Relaxed structures: NbWS4

In NbWS4, one W atom in 4 was replaced by Mo, Sb or Ta. All runs used one cell of 24 atoms, in which the atoms and the lattice relaxed.

Mo substituting for W in NbWS4 (P-6m2), 1 in 4, relaxed in PBE+D3(BJ) (GPAW):
{"group": "P-6m2", "cell": {"a": 6.448, "c": 11.979}, "sites": [["Mo", "1a", 0, 0, 0], ["Nb", "1f", "2/3", "1/3", 0.5], ["Nb", "3k", 0.1667, 0.3333, 0.5], ["S", "2g", 0, 0, 0.3672], ["S", "2i", "2/3", "1/3", 0.1289], ["S", "6n", 0, 0.5, 0.3672], ["S", "6n", 0.1668, 0.3337, 0.1291], ["W", "3j", 0.0011, 0.5006, 0]]}

Sb substituting for W in NbWS4 (P-6m2), 1 in 4, relaxed in PBE+D3(BJ) (GPAW):
{"group": "P-6m2", "cell": {"a": 6.612, "c": 11.872}, "sites": [["Nb", "1f", "2/3", "1/3", 0.5], ["Nb", "3k", 0.1672, 0.3343, 0.5], ["S", "2g", 0, 0, 0.3686], ["S", "2i", "2/3", "1/3", 0.1269], ["S", "6n", 0.1779, 0.3558, 0.1321], ["S", "6n", 0.5002, 0.0003, 0.3685], ["Sb", "1a", 0, 0, 0], ["W", "3j", 0.005, 0.5025, 0]]}

Ta substituting for W in NbWS4 (P-6m2), 1 in 4, relaxed in PBE+D3(BJ) (GPAW):
{"group": "P-6m2", "cell": {"a": 6.496, "c": 11.969}, "sites": [["Nb", "1f", "2/3", "1/3", 0.5], ["Nb", "3k", 0.1667, 0.3333, 0.5], ["S", "2g", 0, 0, 0.368], ["S", "2i", "2/3", "1/3", 0.1279], ["S", "6n", 0.1692, 0.3384, 0.1294], ["S", "6n", 0.5001, 0.0002, 0.3677], ["Ta", "1a", 0, 0, 0], ["W", "3j", 0.0011, 0.5005, 0]]}
